Crystal record: Mg2Hg2S3Se (R3m)

Mg2Hg2S3Se was built from Cd2Hg2S3Se (R3m; itself made from CdS by substitution) by replacing Cd by Mg.

The geometry is from PBE (420 eV cutoff) under symmetry constraints. Values from the machine-learned potential MACE-MPA-0 follow a separate relaxation.

Computing times, on virtual CPUs of a shared Intel Xeon (Granite Rapids) server
Method | k-points | One run
PBE | 10×10×10 | 3.6 min on 2 CPUs
MACE-MPA-0 | n/a | under 1 s on 1 CPU
One run is the wall time to compute the 8-atom cell from scratch, at fixed geometry with those k-points, plus any analysis of its bands, orbitals and charges, which differs between methods.

Spin-orbit coupling is left out of the properties listed below, though the crystal holds Hg. The formation energy's elemental references include the S8 molecule.

The crystal is trigonal, R3m (No. 160, hexagonal axes), with a = 4.198 Å, c = 40.636 Å. Its sites are S 3a (0, 0, 0.0625), 3a (0, 0, 0.8151), 3a (0, 0, 0.5591); Se 3a (0, 0, 0.3140); Mg 3a (0, 0, 0.0017), 3a (0, 0, 0.4983); Hg 3a (0, 0, 0.7514), 3a (0, 0, 0.2478).

Band gap (eV): PBE gives 0.61
Formation energy (eV/atom): PBE gives −0.751, MACE-MPA-0 gives −0.744
Volume per atom (Å³): PBE gives 25.84, MACE-MPA-0 gives 26.12
Bulk modulus (GPa): MACE-MPA-0 gives 50
Harmonic-mean electron mass (m_e): PBE gives 0.092
Harmonic-mean hole mass (m_e): PBE gives 0.26

In PBE the gap is direct; the valence edge is mainly S p; the conduction edge is mainly Hg s and S s.

At 0 K, MACE-MPA-0 finds no imaginary vibration in a supercell of 32 atoms.